Relaxed structures: Ga2BAs2Sb

In Ga2BAs2Sb, a fraction x of the B atoms was replaced by Al. Every composition used one cell of 12 atoms with 2 of these sites, and the atoms and the lattice relaxed.

Ga2BAs2Sb (Imm2), relaxed in HSE06 (our DFT code):
{"group": "Imm2", "cell": {"a": 3.892, "b": 11.626, "c": 5.596}, "sites": [["As", "4d", 0, 0.1513, 0.7742], ["B", "2a", 0, 0, 0.974], ["Ga", "4d", 0, 0.329, 0.0126], ["Sb", "2b", 0, 0.5, 0.7023]]}

Ga2BAs2Sb (Imm2), relaxed in PBEsol (our DFT code):
{"group": "Imm2", "cell": {"a": 3.88, "b": 11.584, "c": 5.576}, "sites": [["As", "4d", 0, 0.1513, 0.7741], ["B", "2a", 0, 0, 0.9739], ["Ga", "4d", 0, 0.3288, 0.0127], ["Sb", "2b", 0, 0.5, 0.7025]]}

Ga2BAs2Sb (Imm2), relaxed in BEEF-vdW (VASP):
{"group": "Imm2", "cell": {"a": 3.957, "b": 11.802, "c": 5.69}, "sites": [["As", "4d", 0, 0.151, 0.2252], ["B", "2a", 0, 0, 0.027], ["Ga", "4d", 0, 0.3295, 0.9871], ["Sb", "2b", 0, 0.5, 0.2988]]}

Ga4AlBAs4Sb2 (Cm), relaxed in PBEsol (our DFT code):
{"group": "Cm", "cell": {"a": 6.943, "b": 11.976, "c": 6.943, "beta": 109.0}, "sites": [["Al", "2a", 0.0125, 0, 0.9878], ["As", "4b", 0.1126, 0.3517, 0.3835], ["As", "4b", 0.1257, 0.1719, 0.879], ["B", "2a", 0.0111, 0.5, 0.4866], ["Ga", "4b", 0.4929, 0.3229, 0.5064], ["Ga", "4b", 0.4944, 0.1674, 0.0076], ["Sb", "2a", 0.1158, 0.5, 0.8359], ["Sb", "2a", 0.1595, 0, 0.3869]]}

Ga4AlBAs4Sb2 (Cm), relaxed in BEEF-vdW (VASP):
{"group": "Cm", "cell": {"a": 7.085, "b": 12.207, "c": 7.082, "beta": 109.09}, "sites": [["Al", "2a", 0.0122, 0, 0.9877], ["As", "4b", 0.1122, 0.352, 0.3837], ["As", "4b", 0.1249, 0.1708, 0.88], ["B", "2a", 0.0111, 0.5, 0.4865], ["Ga", "4b", 0.4935, 0.3234, 0.5071], ["Ga", "4b", 0.4941, 0.1672, 0.0067], ["Sb", "2a", 0.1171, 0.5, 0.8357], ["Sb", "2a", 0.16, 0, 0.3851]]}

Ga2AlAs2Sb (Imm2), relaxed in HSE06 (our DFT code):
{"group": "Imm2", "cell": {"a": 4.13, "b": 12.382, "c": 5.841}, "sites": [["Al", "2a", 0, 0, 0.0244], ["As", "4d", 0, 0.1685, 0.2502], ["Ga", "4d", 0, 0.3248, 0.9887], ["Sb", "2b", 0, 0.5, 0.2479]]}

Ga2AlAs2Sb (Imm2), relaxed in PBEsol (our DFT code):
{"group": "Imm2", "cell": {"a": 4.116, "b": 12.344, "c": 5.819}, "sites": [["Al", "2a", 0, 0, 0.0249], ["As", "4d", 0, 0.1688, 0.2509], ["Ga", "4d", 0, 0.3245, 0.9885], ["Sb", "2b", 0, 0.5, 0.2466]]}

Ga2AlAs2Sb (Imm2), relaxed in r2SCAN (our DFT code):
{"group": "Imm2", "cell": {"a": 4.125, "b": 12.368, "c": 5.832}, "sites": [["Al", "2a", 0, 0, 0.0249], ["As", "4d", 0, 0.1687, 0.2504], ["Ga", "4d", 0, 0.3246, 0.9886], ["Sb", "2b", 0, 0.5, 0.2473]]}

Ga2AlAs2Sb (started in Imm2), relaxed in BEEF-vdW (VASP):
{"group": "Cm", "cell": {"a": 7.268, "b": 12.574, "c": 4.202, "beta": 125.3}, "sites": [["Al", "2a", 0.4757, 0.5, 0.9753], ["As", "4b", 0.2507, 0.3321, 0.7508], ["Ga", "4b", 0.0114, 0.325, 0.0117], ["Sb", "2a", 0.2501, 0, 0.7496]]}
